Relaxed structures: InAs

A uniaxial stress strained InAs along [001]. Positive strain is tensile. The atoms and the rest of the lattice relaxed, so that the only stress is the imposed one.

InAs (F-43m), -2% uniaxial strain along [001], relaxed in PBEsol:
{"group": "I-4m2", "cell": {"a": 4.337, "c": 5.966}, "sites": [["As", "2a", 0, 0, 0], ["In", "2c", 0, 0.5, 0.25]]}

InAs (F-43m), -1% uniaxial strain along [001], relaxed in PBEsol:
{"group": "I-4m2", "cell": {"a": 4.321, "c": 6.027}, "sites": [["As", "2a", 0, 0, 0], ["In", "2c", 0, 0.5, 0.25]]}

InAs (F-43m), +1% uniaxial strain along [001], relaxed in PBEsol:
{"group": "I-4m2", "cell": {"a": 4.289, "c": 6.148}, "sites": [["As", "2a", 0, 0, 0], ["In", "2c", 0, 0.5, 0.25]]}

InAs (F-43m), +2% uniaxial strain along [001], relaxed in PBEsol:
{"group": "I-4m2", "cell": {"a": 4.274, "c": 6.209}, "sites": [["As", "2a", 0, 0, 0], ["In", "2c", 0, 0.5, 0.25]]}

InAs (F-43m), +2% uniaxial strain along [001], other dimensions held, relaxed in PBEsol:
{"group": "I-4m2", "cell": {"a": 4.305, "c": 6.209}, "sites": [["As", "2a", 0, 0, 0], ["In", "2c", 0, 0.5, 0.25]]}
